Relaxed structures: Ge3Si2C

Hydrostatic pressure was applied to Ge3Si2C. The atoms and the lattice relaxed at each pressure.

Ge3Si2C (Cm), relaxed in r2SCAN (VASP):
{"group": "Cm", "cell": {"a": 12.278, "b": 3.628, "c": 5.228, "beta": 115.13}, "sites": [["C", "2a", 0.0006, 0, 0.4911], ["Ge", "2a", 0.1447, 0, 0.8694], ["Ge", "2a", 0.3397, 0, 0.8488], ["Ge", "2a", 0.3522, 0.5, 0.5656], ["Si", "2a", 0.0026, 0.5, 0.3075], ["Si", "2a", 0.1602, 0.5, 0.1676]]}

Ge3Si2C (Cm), relaxed in PBEsol (GPAW):
{"group": "Cm", "cell": {"a": 12.292, "b": 3.618, "c": 5.234, "beta": 115.09}, "sites": [["C", "2a", 0.0006, 0, 0.4889], ["Ge", "2a", 0.1441, 0, 0.8667], ["Ge", "2a", 0.3402, 0, 0.8511], ["Ge", "2a", 0.3527, 0.5, 0.5636], ["Si", "2a", 0.0029, 0.5, 0.3111], ["Si", "2a", 0.1596, 0.5, 0.1686]]}

Ge3Si2C (Cm), at 3 GPa, relaxed in r2SCAN (VASP):
{"group": "Cm", "cell": {"a": 12.176, "b": 3.591, "c": 5.18, "beta": 115.1}, "sites": [["C", "2a", 0.0005, 0, 0.4898], ["Ge", "2a", 0.1447, 0, 0.8687], ["Ge", "2a", 0.3398, 0, 0.8498], ["Ge", "2a", 0.3522, 0.5, 0.565], ["Si", "2a", 0.0026, 0.5, 0.3084], ["Si", "2a", 0.1601, 0.5, 0.1682]]}

Ge3Si2C (Cm), at 3 GPa, relaxed in PBEsol (GPAW):
{"group": "Cm", "cell": {"a": 12.193, "b": 3.579, "c": 5.186, "beta": 115.05}, "sites": [["C", "2a", 0.0006, 0, 0.4877], ["Ge", "2a", 0.1441, 0, 0.866], ["Ge", "2a", 0.3403, 0, 0.8523], ["Ge", "2a", 0.3526, 0.5, 0.5628], ["Si", "2a", 0.0029, 0.5, 0.3118], ["Si", "2a", 0.1595, 0.5, 0.1694]]}

Ge3Si2C (Cm), at 6 GPa, relaxed in r2SCAN (VASP):
{"group": "Cm", "cell": {"a": 12.087, "b": 3.558, "c": 5.139, "beta": 115.08}, "sites": [["C", "2a", 0.0005, 0, 0.4888], ["Ge", "2a", 0.1447, 0, 0.868], ["Ge", "2a", 0.3399, 0, 0.8509], ["Ge", "2a", 0.3522, 0.5, 0.5644], ["Si", "2a", 0.0026, 0.5, 0.3091], ["Si", "2a", 0.1601, 0.5, 0.1688]]}

Ge3Si2C (Cm), at 6 GPa, relaxed in PBEsol (GPAW):
{"group": "Cm", "cell": {"a": 12.106, "b": 3.543, "c": 5.145, "beta": 115.02}, "sites": [["C", "2a", 0.0006, 0, 0.4868], ["Ge", "2a", 0.1441, 0, 0.8653], ["Ge", "2a", 0.3404, 0, 0.8534], ["Ge", "2a", 0.3525, 0.5, 0.5621], ["Si", "2a", 0.0029, 0.5, 0.3123], ["Si", "2a", 0.1595, 0.5, 0.1702]]}

Ge3Si2C (Cm), at 12 GPa, relaxed in r2SCAN (VASP):
{"group": "Cm", "cell": {"a": 11.939, "b": 3.499, "c": 5.067, "beta": 115.01}, "sites": [["C", "2a", 0.0005, 0, 0.4872], ["Ge", "2a", 0.1446, 0, 0.8667], ["Ge", "2a", 0.3401, 0, 0.8527], ["Ge", "2a", 0.3521, 0.5, 0.563], ["Si", "2a", 0.0027, 0.5, 0.3104], ["Si", "2a", 0.16, 0.5, 0.17]]}

Ge3Si2C (Cm), at 12 GPa, relaxed in PBEsol (GPAW):
{"group": "Cm", "cell": {"a": 11.959, "b": 3.482, "c": 5.073, "beta": 114.94}, "sites": [["C", "2a", 0.0005, 0, 0.4853], ["Ge", "2a", 0.1441, 0, 0.864], ["Ge", "2a", 0.3406, 0, 0.8553], ["Ge", "2a", 0.3524, 0.5, 0.5607], ["Si", "2a", 0.003, 0.5, 0.3133], ["Si", "2a", 0.1594, 0.5, 0.1714]]}
